Orthorhombic In2B4N3As3 from first principles

This crystal was modelled from Ga2B4N3As3 (Amm2; itself made from BN by substitution) by replacing Ga by In.

r2SCAN+D3(BJ): meta-GGA DFT (our DFT code), gave the structure
HSE06+D3(BJ): hybrid DFT (VASP), at the r2SCAN+D3(BJ) geometry
rVV10: plane-wave DFT (our DFT code), relaxed for itself

Computing times, on virtual CPUs of a shared AMD EPYC server
Method | k-points | One run
r2SCAN+D3(BJ) (our DFT code) | 10×10×5 | 3.4 min on 1 CPU
r2SCAN+D3(BJ) (VASP) | 10×10×5 | not given
rVV10 (our DFT code) | 10×10×5 | 2 min on 1 CPU
r2SCAN (our DFT code) | 10×10×5 | 2.6 min on 1 CPU
TASK (VASP) | 10×10×5 | not given
HSE06+D3(BJ) (VASP) | 6×6×3 | not given
One run is the wall time to compute the 12-atom cell from scratch, at fixed geometry with those k-points, plus any analysis of its bands, orbitals and charges, which differs between methods.

A machine-learned potential finds that this structure, once disturbed, distorts and gains at least 400 meV per atom. The density of states is a broadened average over interpolated bands, and can be 20% or more from the value at the Fermi level itself.

Band gap (eV): r2SCAN+D3(BJ) gives 0.07, HSE06+D3(BJ) gives 0.62, rVV10 gives 0.00
Formation energy (eV/atom): r2SCAN+D3(BJ) gives 0.350, rVV10 gives 0.429
Volume per atom (Å³): r2SCAN+D3(BJ) gives 16.01, rVV10 gives 16.82
Density of states within 0.4 eV of E_F (states/eV per atom): rVV10 gives 0.14

The r2SCAN+D3(BJ) gap is so narrow that the bands may be crossed or inverted. The hybrid HSE06+D3(BJ) in our DFT code has no result, as its dispersion term jumps near this geometry.

In r2SCAN+D3(BJ) it is unstable against its elements.

data_In2B4N3As3
_symmetry_space_group_name_H-M 'Amm2'
_symmetry_Int_Tables_number 38
_cell_length_a 6.582
_cell_length_b 3.33
_cell_length_c 17.526
_cell_angle_alpha 90
_cell_angle_beta 90
_cell_angle_gamma 90
loop_
_atom_site_label
_atom_site_fract_x
_atom_site_fract_y
_atom_site_fract_z
B1 0.5 0 0.9685
B2 0 0 0.0341
B3 0.5 0 0.5934
B4 0.5 0 0.2807
N1 0.5 0 0.0513
N2 0 0 0.2848
N3 0 0 0.9571
In1 0 0 0.7256
In2 0 0 0.3957
As1 0 0 0.5901
As2 0.5 0 0.7177
As3 0.5 0 0.401